Relaxed structures: Sb2S3

In Sb2S3, a fraction x of the Sb atoms was replaced by Bi. Every composition used one cell of 10 atoms with 4 of these sites, and the atoms and the lattice relaxed.

BiSb3S6 (Cm), relaxed in r2SCAN+D3(BJ) (VASP):
{"group": "Cm", "cell": {"a": 14.426, "b": 3.821, "c": 9.338, "beta": 96.83}, "sites": [["Bi", "2a", 0.0079, 0, 0.8002], ["S", "2a", 0.0657, 0.5, 0.3551], ["S", "2a", 0.1488, 0.5, 0.9958], ["S", "2a", 0.1578, 0, 0.6647], ["S", "2a", 0.346, 0.5, 0.332], ["S", "2a", 0.3547, 0, 0.0026], ["S", "2a", 0.4263, 0, 0.6472], ["Sb", "2a", 0.2466, 0, 0.185], ["Sb", "2a", 0.2554, 0.5, 0.8081], ["Sb", "2a", 0.4908, 0.5, 0.2093]]}

BiSb3S6 (Cm), relaxed in rev-vdW-DF2 (VASP):
{"group": "Cm", "cell": {"a": 14.378, "b": 3.848, "c": 9.041, "beta": 95.2}, "sites": [["Bi", "2a", 0.015, 0, 0.7984], ["S", "2a", 0.0636, 0.5, 0.357], ["S", "2a", 0.1473, 0.5, 0.9954], ["S", "2a", 0.1654, 0, 0.6484], ["S", "2a", 0.3387, 0.5, 0.3477], ["S", "2a", 0.3553, 0, 0.0044], ["S", "2a", 0.4282, 0, 0.6447], ["Sb", "2a", 0.2402, 0, 0.1945], ["Sb", "2a", 0.262, 0.5, 0.8006], ["Sb", "2a", 0.4844, 0.5, 0.2088]]}

BiSbS3 (Cm), relaxed in rev-vdW-DF2 (VASP):
{"group": "Cm", "cell": {"a": 14.41, "b": 3.872, "c": 9.004, "beta": 94.27}, "sites": [["Bi", "2a", 0.2666, 0.5, 0.7962], ["Bi", "2a", 0.4828, 0.5, 0.2048], ["S", "2a", 0.0664, 0.5, 0.3588], ["S", "2a", 0.1435, 0.5, 0.9958], ["S", "2a", 0.162, 0, 0.6396], ["S", "2a", 0.3295, 0.5, 0.3521], ["S", "2a", 0.3533, 0, 0.0073], ["S", "2a", 0.438, 0, 0.6518], ["Sb", "2a", 0.0234, 0, 0.7947], ["Sb", "2a", 0.2346, 0, 0.1988]]}

Bi3SbS6 (Cm), relaxed in rev-vdW-DF2 (VASP):
{"group": "Cm", "cell": {"a": 14.475, "b": 3.9, "c": 8.987, "beta": 94.11}, "sites": [["Bi", "2a", 0.0176, 0, 0.7896], ["Bi", "2a", 0.2314, 0, 0.2089], ["Bi", "2a", 0.4753, 0.5, 0.2044], ["S", "2a", 0.0696, 0.5, 0.3492], ["S", "2a", 0.1463, 0.5, 0.9916], ["S", "2a", 0.1723, 0, 0.647], ["S", "2a", 0.3316, 0.5, 0.367], ["S", "2a", 0.3556, 0, 0.0054], ["S", "2a", 0.4357, 0, 0.6362], ["Sb", "2a", 0.2645, 0.5, 0.8007]]}

Bi2S3 (C2/m), unstable to distortion according to a learned potential, relaxed in r2SCAN+D3(BJ) (VASP):
{"group": "C2/m", "cell": {"a": 14.558, "b": 3.901, "c": 9.109, "beta": 93.83}, "sites": [["Bi", "4i", 0.0231, 0, 0.793], ["Bi", "4i", 0.2325, 0, 0.2023], ["S", "4i", 0.0635, 0.5, 0.3499], ["S", "4i", 0.1455, 0.5, 0.9933], ["S", "4i", 0.1696, 0, 0.6435]]}

Bi2S3 (C2/m), unstable to distortion according to a learned potential, relaxed in rev-vdW-DF2 (VASP):
{"group": "C2/m", "cell": {"a": 14.575, "b": 3.921, "c": 8.912, "beta": 93.46}, "sites": [["Bi", "4i", 0.0266, 0, 0.7919], ["Bi", "4i", 0.2286, 0, 0.2096], ["S", "4i", 0.064, 0.5, 0.354], ["S", "4i", 0.1453, 0.5, 0.9921], ["S", "4i", 0.1724, 0, 0.6314]]}
